Relaxed structures: Li2GaAlO4

In Li2GaAlO4, every Al atom was replaced by B, Sc, V or In. Each began in the structure of Li2GaAlO4, and the atoms and the lattice relaxed within its symmetry.

Li2GaVO4 (C2/m), held on the lattice of Li2GaAlO4, spin-polarized, relaxed in PBEsol:
{"group": "C2/m", "cell": {"a": 9.686, "b": 2.856, "c": 4.96, "beta": 99.74}, "sites": [["Ga", "2c", 0, 0, 0.5], ["Li", "4i", 0.2498, 0.5, 0.7494], ["O", "4i", 0.1154, 0.5, 0.3748], ["O", "4i", 0.117, 0, 0.871], ["V", "2b", 0, 0.5, 0]]}
